Relaxed structures: SnGeSi2O8

One point defect at a time was put into SnGeSi2O8: O vacancy (site 2 of 4); O vacancy (site 3 of 4). The perfect cell has 24 atoms. Its lattice was held, and the atoms relaxed.

A neutral O vacancy (site 2 of 4) in SnGeSi2O8 (C2), 24-atom cell, relaxed in r2SCAN (VASP):
23
Lattice="0 7.0893 0 -7.1127 0 -0.0068 -3.5493 3.5447 7.1802" pbc="T T T"
Ge -3.575 5.771 0.08
O -1.455 3.129 0.284
O -4.772 6.92 0.565
O -6.781 1.316 1.338
O -3.007 4.899 1.467
Si -2.225 3.479 1.656
Si -5.835 7.174 1.77
O -6.72 5.822 1.939
O -3.317 2.324 1.972
O -8.413 3.578 2.998
O -5.134 7.454 3.223
Sn -7.046 4.837 3.559
Sn -3.558 8.522 3.662
O -2.065 7.331 4.01
O -5.371 4.02 4.151
O -7.484 5.761 5.198
O -3.621 9.617 5.291
Si -8.493 7.008 5.449
Si -4.729 3.672 5.601
O -7.66 8.31 5.953
O -9.617 6.615 6.526
O -5.819 10.313 6.687
Ge -3.788 5.484 6.962

A neutral O vacancy (site 2 of 4) in SnGeSi2O8 (C2), 24-atom cell, relaxed in PBEsol (VASP):
23
Lattice="0 7.1219 0 -7.1364 0 -0.0001 -3.568 3.5609 7.2495" pbc="T T T"
Ge -3.588 5.779 0.084
O -1.458 3.122 0.292
O -4.776 6.943 0.578
O -6.788 1.32 1.349
O -2.997 4.922 1.476
Si -2.214 3.493 1.677
Si -5.836 7.206 1.793
O -3.323 2.34 2.001
O -6.732 5.849 1.969
O -8.426 3.599 3.034
O -5.145 7.497 3.258
Sn -7.076 4.884 3.601
Sn -3.574 8.583 3.701
O -2.085 7.379 4.047
O -5.402 4.053 4.195
O -7.526 5.792 5.249
O -3.64 9.674 5.337
Si -8.55 7.039 5.505
Si -4.768 3.689 5.655
O -7.711 8.341 6.027
O -9.678 6.63 6.581
O -5.858 10.349 6.748
Ge -3.812 5.488 7.036

A neutral O vacancy (site 3 of 4) in SnGeSi2O8 (C2), 24-atom cell, relaxed in r2SCAN (VASP):
23
Lattice="0 7.0893 0 -7.1127 0 -0.0068 -3.5493 3.5447 7.1802" pbc="T T T"
Ge -3.789 5.972 0.185
O -1.226 3.056 0.633
O -6.295 1.107 1.087
O -2.981 4.9 1.323
Si -5.57 6.861 1.599
Si -2.274 3.535 1.769
O -6.619 5.642 1.806
O -3.382 2.375 2.035
O -4.907 7.118 3.057
O -8.639 3.775 3.196
Sn -7.104 4.909 3.554
Sn -3.642 8.472 3.675
O -2.029 7.448 4.019
O -5.71 3.669 4.087
O -7.315 6.019 5.133
Si -8.366 7.229 5.424
O -4.113 9.244 5.395
Si -5.006 3.517 5.546
O -4.006 4.794 5.745
O -7.616 8.586 5.88
O -9.385 6.845 6.627
O -6.027 3.488 6.799
Ge -10.594 5.712 7.111

A neutral O vacancy (site 3 of 4) in SnGeSi2O8 (C2), 24-atom cell, relaxed in PBEsol (VASP):
23
Lattice="0 7.1219 0 -7.1364 0 -0.0001 -3.568 3.5609 7.2495" pbc="T T T"
Ge -3.795 5.977 0.195
O -1.219 3.03 0.66
O -6.273 1.108 1.084
O -2.947 4.924 1.323
Si -5.563 6.887 1.621
Si -2.259 3.548 1.796
O -6.628 5.668 1.832
O -3.399 2.407 2.072
O -4.912 7.153 3.092
O -8.655 3.803 3.239
Sn -7.128 4.958 3.591
Sn -3.666 8.532 3.713
O -5.741 3.703 4.124
O -2.052 7.5 4.055
O -7.358 6.056 5.181
O -4.169 9.274 5.442
Si -8.424 7.264 5.48
Si -5.053 3.532 5.598
O -4.033 4.802 5.81
O -7.667 8.621 5.953
O -9.447 6.874 6.688
O -6.08 3.507 6.859
Ge -10.632 5.715 7.185
